SrRhIrGe2 (I-4m2)

The starting structure is a calculated one from the Open Quantum Materials Database.

The geometry is from r2SCAN (VASP, 500 eV cutoff) under symmetry constraints. Values from PBEsol (GPAW), the machine-learned potential PET-MAD-S 1.6 and LAK (VASP) follow a separate relaxation.

Computing times, on virtual CPUs of a shared Intel Xeon server
Method | k-points | One run
r2SCAN (VASP) | 10×10×10 | not given
r2SCAN (GPAW) | 10×10×10 | 4.8 min on 8 CPUs
PBEsol (GPAW) | 10×10×10 | 3.1 min on 2 CPUs
LAK (VASP) | 10×10×10 | not given
HSE06 (VASP) | 8×8×8 | not given
HSE12 (VASP) | 8×8×8 | not given
PET-MAD-S 1.6 | n/a | under 1 s on 1 CPU
PBEsol+DMFT (w2dynamics) | 8×8×8 | not given
One run is the wall time to compute the 5-atom cell from scratch, at fixed geometry with those k-points, plus any analysis of its bands, orbitals and charges, which differs between methods. HSE06 (VASP) takes its exact exchange from every second k-point along each axis. HSE12 (VASP) takes its exact exchange from every second k-point along each axis. DMFT's k-points and times are for primitive cells, which can have fewer atoms, and one run covers its bands and all the iterations of its loop.

The density of states is a broadened average over interpolated bands, and can be 20% or more from the value at the Fermi level itself. The k-mesh alone can make changes of about 3% in the density of states, so its trend here is hardly resolved.

Property | r2SCAN | PBEsol | PET-MAD-S 1.6 | LAK
Formation energy (eV/atom) | −0.804 | −0.731 | −0.799 | −0.779
Volume per atom (Å³) | 19.10 | 18.68 | 19.18 | 19.78
Bulk modulus (GPa) | n/a | n/a | 86 | n/a
Density of states at E_F (states/eV per atom) | 0.25 | 0.28 | n/a | 0.25
Highest phonon at Γ (cm⁻¹) | n/a | n/a | 255 | n/a

It has no band gap in r2SCAN. It has none in HSE06 or HSE12 either. Dynamical mean-field theory (PBEsol+DMFT in w2dynamics; U = 4.5 eV and J = 0.67 eV on Rh d) describes the paramagnet at 600 K. Such results depend on U and J. The paramagnet is a Fermi liquid. It has a mass enhancement of 1.0 and no large unscreened d moment.

At 0 K, local-orbital vdW-DF-cx in the program SIESTA finds no imaginary vibration at the zone centre.

The crystal is tetragonal (I-4m2). Its primitive cell in POSCAR format:
SrRhIrGe2
1.0
-2.968 0 -2.968
-2.968 0 2.968
2.968 5.422 0
Ge Sr Rh Ir
2 1 1 1
Direct
0.6325 0.6325 0.265
0.3675 0.3675 0.735
0 0 0
0.25 0.75 0.5
0.75 0.25 0.5